Relaxed structures: Mo5CuAl2

One point defect at a time was put into Mo5CuAl2: Al vacancy; Cu vacancy; Mo vacancy (next to 4 Al, 2 Cu and 8 Mo). The perfect cell has 32 atoms. Its lattice was held, and the atoms relaxed.

A neutral Al vacancy in Mo5CuAl2 (P-4m2), 32-atom cell, relaxed in r2SCAN:
{"group": "Imm2", "cell": {"a": 9.752, "b": 9.752, "c": 10.045}, "sites": [["Al", "2a", 0, 0, 0.1142], ["Al", "2b", 0, 0.5, 0.1186], ["Al", "2b", 0, 0.5, 0.6182], ["Al", "8e", 0.249, 0.25, 0.3848], ["Cu", "4d", 0, 0.2524, 0.9991], ["Cu", "4d", 0, 0.2559, 0.5005], ["Mo", "4c", 0.122, 0, 0.8633], ["Mo", "4c", 0.1221, 0, 0.3675], ["Mo", "4c", 0.124, 0.5, 0.3696], ["Mo", "4c", 0.1242, 0.5, 0.8679], ["Mo", "4d", 0, 0.244, 0.7487], ["Mo", "4d", 0, 0.2479, 0.2501], ["Mo", "8e", 0.2451, 0.1242, 0.6328], ["Mo", "8e", 0.25, 0.1272, 0.1323]]}

A neutral Al vacancy in Mo5CuAl2 (P-4m2), 32-atom cell, relaxed in PBEsol:
{"group": "Imm2", "cell": {"a": 9.711, "b": 9.711, "c": 9.978}, "sites": [["Al", "2a", 0, 0, 0.1151], ["Al", "2b", 0, 0.5, 0.1186], ["Al", "2b", 0, 0.5, 0.6183], ["Al", "8e", 0.2491, 0.2501, 0.3843], ["Cu", "4d", 0, 0.2528, 0.9991], ["Cu", "4d", 0, 0.2539, 0.5005], ["Mo", "4c", 0.1221, 0, 0.8636], ["Mo", "4c", 0.1225, 0, 0.3688], ["Mo", "4c", 0.124, 0.5, 0.3695], ["Mo", "4c", 0.1244, 0.5, 0.868], ["Mo", "4d", 0, 0.2434, 0.7486], ["Mo", "4d", 0, 0.2478, 0.2501], ["Mo", "8e", 0.2444, 0.1242, 0.6324], ["Mo", "8e", 0.2498, 0.1271, 0.1321]]}

A neutral Cu vacancy in Mo5CuAl2 (P-4m2), 32-atom cell, relaxed in r2SCAN:
{"group": "I-4m2", "cell": {"a": 9.752, "c": 10.045}, "sites": [["Al", "8i", 0, 0.2462, 0.6162], ["Al", "8i", 0, 0.2497, 0.1148], ["Cu", "2b", 0, 0, 0.5], ["Cu", "4f", 0, 0.5, 0.5002], ["Mo", "2c", 0, 0.5, 0.25], ["Mo", "2d", 0, 0.5, 0.75], ["Mo", "4e", 0, 0, 0.236], ["Mo", "16j", 0.1227, 0.2522, 0.8669], ["Mo", "16j", 0.1238, 0.2509, 0.3679]]}

A neutral Cu vacancy in Mo5CuAl2 (P-4m2), 32-atom cell, relaxed in PBEsol:
{"group": "I-4m2", "cell": {"a": 9.711, "c": 9.978}, "sites": [["Al", "8i", 0, 0.2461, 0.6163], ["Al", "8i", 0, 0.2487, 0.1143], ["Cu", "2b", 0, 0, 0.5], ["Cu", "4f", 0, 0.5, 0.5001], ["Mo", "2c", 0, 0.5, 0.25], ["Mo", "2d", 0, 0.5, 0.75], ["Mo", "4e", 0, 0, 0.2363], ["Mo", "16j", 0.123, 0.2523, 0.867], ["Mo", "16j", 0.1238, 0.251, 0.3678]]}

A neutral Mo vacancy (next to 4 Al, 2 Cu and 8 Mo) in Mo5CuAl2 (P-4m2), 32-atom cell, relaxed in r2SCAN:
{"group": "I-4m2", "cell": {"a": 9.752, "c": 10.045}, "sites": [["Al", "8i", 0, 0.2392, 0.3724], ["Al", "8i", 0, 0.248, 0.8668], ["Cu", "2c", 0, 0.5, 0.25], ["Cu", "2d", 0, 0.5, 0.75], ["Cu", "4e", 0, 0, 0.2616], ["Mo", "2a", 0, 0, 0], ["Mo", "4f", 0, 0.5, 0.0012], ["Mo", "16j", 0.123, 0.2584, 0.6185], ["Mo", "16j", 0.1237, 0.2497, 0.121]]}

A neutral Mo vacancy (next to 4 Al, 2 Cu and 8 Mo) in Mo5CuAl2 (P-4m2), 32-atom cell, relaxed in PBEsol:
{"group": "I-4m2", "cell": {"a": 9.711, "c": 9.978}, "sites": [["Al", "8i", 0, 0.2379, 0.3731], ["Al", "8i", 0, 0.2476, 0.867], ["Cu", "2c", 0, 0.5, 0.25], ["Cu", "2d", 0, 0.5, 0.75], ["Cu", "4e", 0, 0, 0.2619], ["Mo", "2a", 0, 0, 0], ["Mo", "4f", 0, 0.5, 0.0012], ["Mo", "16j", 0.1233, 0.2586, 0.6188], ["Mo", "16j", 0.1239, 0.25, 0.1212]]}
